Relaxed structures: Cd3HgZnSe5

In Cd3HgZnSe5, a fraction x of the Zn atoms was replaced by Mg. Every composition used one cell of 20 atoms with 2 of these sites, and the atoms and the lattice relaxed.

Cd3HgZnSe5 (Cm), relaxed in r2SCAN:
{"group": "Cm", "cell": {"a": 7.402, "b": 21.373, "c": 7.406, "beta": 109.41}, "sites": [["Cd", "2a", 0.1989, 0.5, 0.4999], ["Cd", "2a", 0.2018, 0, 0.0056], ["Cd", "4b", 0.1996, 0.2025, 0.0044], ["Cd", "4b", 0.1998, 0.3041, 0.4999], ["Hg", "4b", 0.2018, 0.1013, 0.4992], ["Se", "2a", 0.0756, 0, 0.6281], ["Se", "2a", 0.0849, 0.5, 0.1187], ["Se", "4b", 0.0552, 0.101, 0.1171], ["Se", "4b", 0.0759, 0.203, 0.6261], ["Se", "4b", 0.0804, 0.3084, 0.1209], ["Se", "4b", 0.0833, 0.4017, 0.6498], ["Zn", "4b", 0.1998, 0.4033, 0.0041]]}

Cd3HgZnSe5 (Cm), relaxed in PBEsol:
{"group": "Cm", "cell": {"a": 7.344, "b": 21.207, "c": 7.349, "beta": 109.45}, "sites": [["Cd", "2a", 0.1988, 0.5, 0.4998], ["Cd", "2a", 0.2018, 0, 0.0057], ["Cd", "4b", 0.1996, 0.304, 0.4999], ["Cd", "4b", 0.2, 0.2024, 0.0045], ["Hg", "4b", 0.2013, 0.1013, 0.4994], ["Se", "2a", 0.0755, 0, 0.6281], ["Se", "2a", 0.0846, 0.5, 0.1189], ["Se", "4b", 0.0561, 0.101, 0.1175], ["Se", "4b", 0.0758, 0.203, 0.6262], ["Se", "4b", 0.0805, 0.3081, 0.121], ["Se", "4b", 0.0827, 0.4017, 0.6489], ["Zn", "4b", 0.2, 0.4032, 0.004]]}

Cd6Hg2MgZnSe10 (P1), relaxed in r2SCAN:
20
Lattice="-1.6535 4.296 5.8427 1.6532 4.294 -5.8413 -11.171 -2.147 -0.0078" pbc="T T T"
Se -5.795 4.233 -3.263
Cd -8.276 4.313 -2.361
Se -1.684 4.16 -2.184
Cd -4.14 4.312 -1.198
Se -8.789 2.151 -0.933
Cd -0.114 4.302 -0.055
Se -4.596 2.145 0.241
Se -4.529 6.44 0.35
Hg -7.109 2.155 1.131
Mg -7.007 6.438 1.14
Se -0.417 2.148 1.434
Se -0.625 6.444 1.431
Hg -2.932 2.151 2.32
Zn -2.954 6.439 2.264
Se -7.513 4.358 2.585
Cd -10.038 4.281 3.434
Se -3.32 4.428 3.681
Cd -5.808 4.275 4.629
Se -10.317 2.15 4.998
Cd -1.694 4.289 5.787

Cd6Hg2MgZnSe10 (P1), relaxed in PBEsol:
20
Lattice="-1.6417 4.2625 5.7998 1.6418 4.2611 -5.7988 -11.092 -2.1311 -0.0074" pbc="T T T"
Se -5.757 4.212 -3.232
Cd -8.222 4.278 -2.346
Se -1.669 4.134 -2.166
Cd -4.107 4.278 -1.19
Se -8.725 2.134 -0.926
Cd -0.11 4.27 -0.055
Se -4.565 2.129 0.239
Se -4.482 6.391 0.343
Hg -7.057 2.138 1.12
Mg -6.955 6.387 1.13
Se -0.416 2.13 1.421
Se -0.613 6.394 1.421
Hg -2.91 2.135 2.299
Zn -2.927 6.389 2.253
Se -7.463 4.312 2.575
Cd -9.968 4.247 3.41
Se -3.299 4.388 3.655
Cd -5.766 4.244 4.595
Se -10.259 2.132 4.953
Cd -1.689 4.254 5.745

Cd3HgMgSe5 (Cm), relaxed in PBEsol:
{"group": "Cm", "cell": {"a": 7.424, "b": 21.454, "c": 7.424, "beta": 109.56}, "sites": [["Cd", "2a", 0.198, 0.5, 0.4998], ["Cd", "2a", 0.2022, 0, 0.0048], ["Cd", "4b", 0.1991, 0.3012, 0.5007], ["Cd", "4b", 0.2009, 0.2007, 0.0042], ["Hg", "4b", 0.2005, 0.1006, 0.5013], ["Mg", "4b", 0.1993, 0.4008, 0.0036], ["Se", "2a", 0.0742, 0, 0.6283], ["Se", "2a", 0.0789, 0.5, 0.1235], ["Se", "4b", 0.0684, 0.1003, 0.122], ["Se", "4b", 0.0746, 0.2015, 0.6278], ["Se", "4b", 0.0774, 0.3024, 0.1249], ["Se", "4b", 0.0796, 0.4006, 0.6348]]}
